Computed properties of Fe2Se2S (C2)

This crystal was built from Fe2O3 (R-3c) by replacing O by Se, then replacing 33.3% of the Se by S in an ordered pattern.

How was it computed?
VASP relaxed the cell in PBEsol, with PBE PAW potentials (S, Fe, Se), a 450 eV cutoff, Gaussian smearing of 0.1 eV. A copy was also relaxed with the machine-learned potential SevenNet-0 and r2SCAN (VASP).

Computing times, on virtual CPUs of a shared Intel Xeon server
Method | k-points | One run
PBEsol (VASP) | 6×6×6 | not given
r2SCAN (VASP) | 6×6×6 | not given
v2-sregTM (VASP) | 6×6×6 | not given
SevenNet-0 | n/a | under 1 s on 1 CPU
PBEsol+DMFT (w2dynamics) | 6×6×6 | 15 min on 8 CPUs
One run is the wall time to compute the 10-atom cell from scratch, at fixed geometry with those k-points, plus any analysis of its bands, orbitals and charges, which differs between methods. DMFT's k-points and times are for primitive cells, which can have fewer atoms, and one run covers its bands and all the iterations of its loop.

The properties listed below are for a state with no moment on Fe. The formation energy's elemental references include the S8 molecule. The density of states is a broadened average over interpolated bands, and can be 20% or more from the value at the Fermi level itself.

Where are the atoms?
data_Fe2Se2S
_symmetry_space_group_name_H-M 'C2'
_symmetry_Int_Tables_number 5
_cell_length_a 10.078
_cell_length_b 5.971
_cell_length_c 5.922
_cell_angle_alpha 90
_cell_angle_beta 124.13
_cell_angle_gamma 90
loop_
_atom_site_label
_atom_site_fract_x
_atom_site_fract_y
_atom_site_fract_z
S1 0.1577 0.5924 0.3172
Se1 0.1622 0.4084 0.8236
Se2 0 0.0766 0
Se3 0 0.9286 0.5
Fe1 0.4127 0.2414 0.0885
Fe2 0.1018 0.2552 0.4173

What does the calculation predict?
Formation energy (eV/atom): PBEsol gives −0.403, SevenNet-0 gives −0.315, r2SCAN gives −0.200
Volume per atom (Å³): PBEsol gives 14.75, SevenNet-0 gives 15.78, r2SCAN gives 15.33
Bulk modulus (GPa): SevenNet-0 gives 74
Density of states within 0.4 eV of E_F (states/eV per atom): PBEsol gives 0.82, r2SCAN gives 0.75

It has no band gap in PBEsol, and the states at the Fermi level are mainly Fe d. Dynamical mean-field theory (PBEsol+DMFT in w2dynamics; U = 6.6 eV and J = 0.82 eV on Fe d; a static U of 3 eV on S p and 3 eV on Se p) describes the paramagnet at 600 K. Such results depend on U and J, and some true Mott insulators stay metals. The paramagnet is a Fermi liquid. It has a mass enhancement of 1.4 and no large unscreened d moment.

What is known of its stability?
At 0 K, SevenNet-0 finds no imaginary vibration in a supercell of 80 atoms. Its PBEsol energy of mixing from Fe2Se3 and Fe2S3 in the R-3c structure is +14 meV/atom.